Crystal record: TiPt3S3Se5 (Cm)

The starting structure is that of PtSe2 (P-3m1), with 1/4 of the Pt replaced by Ti and 3/8 of the Se replaced by S in one ordered arrangement.

We optimised the atoms and lattice with plane-wave r2SCAN+D3(BJ) in VASP, keeping the symmetry. We then ran the hybrid HSE06+D3(BJ) (VASP) on the result. For comparison we relaxed it with rev-vdW-DF2 (Quantum ESPRESSO).

Computing times, on virtual CPUs of a shared Intel Xeon server
Method | k-points | One run
r2SCAN+D3(BJ) (VASP) | 8×5×8 | not given
r2SCAN+D3(BJ) (GPAW) | 8×5×8 | 22 min on 8 CPUs
rev-vdW-DF2 (Quantum ESPRESSO) | 8×5×8 | not given
HSE06+D3(BJ) (VASP) | 4×3×4 | not given
One run is the wall time to compute the 12-atom cell from scratch, at fixed geometry with those k-points, plus any analysis of its bands, orbitals and charges, which differs between methods.

Spin-orbit coupling is left out of the properties listed below, though the crystal holds Pt. The formation energy's elemental references include the S8 molecule. The density of states is a broadened average over interpolated bands, and can be 20% or more from the value at the Fermi level itself.

Property | Method and value
Band gap (eV) | r2SCAN+D3(BJ) gives 0.23, HSE06+D3(BJ) gives 0.57, rev-vdW-DF2 gives 0.00
Formation energy (eV/atom) | r2SCAN+D3(BJ) gives −0.673
Volume per atom (Å³) | r2SCAN+D3(BJ) gives 20.69, rev-vdW-DF2 gives 20.47
Density of states within 0.4 eV of E_F (states/eV per atom) | rev-vdW-DF2 gives 0.20

{"space_group": "Cm (No. 8)", "abc_angstrom": [23.033, 3.607, 6.14], "angles": [90, 103.23, 90], "sites": [["S", "2a", 0.8013, 0, 0.1251], ["S", "2a", 0.0688, 0, 0.4018], ["S", "2a", 0.6956, 0, 0.3663], ["Ti", "2a", 0.5061, 0, 0.4621], ["Se", "2a", 0.3109, 0, 0.6346], ["Se", "2a", 0.9438, 0, 0.6255], ["Se", "2a", 0.4303, 0, 0.1115], ["Se", "2a", 0.5605, 0, 0.9011], ["Se", "2a", 0.1853, 0, 0.8548], ["Pt", "2a", 0.0007, 0, 0.0271], ["Pt", "2a", 0.2483, 0, 0.2454], ["Pt", "2a", 0.7483, 0, 0.7447]]}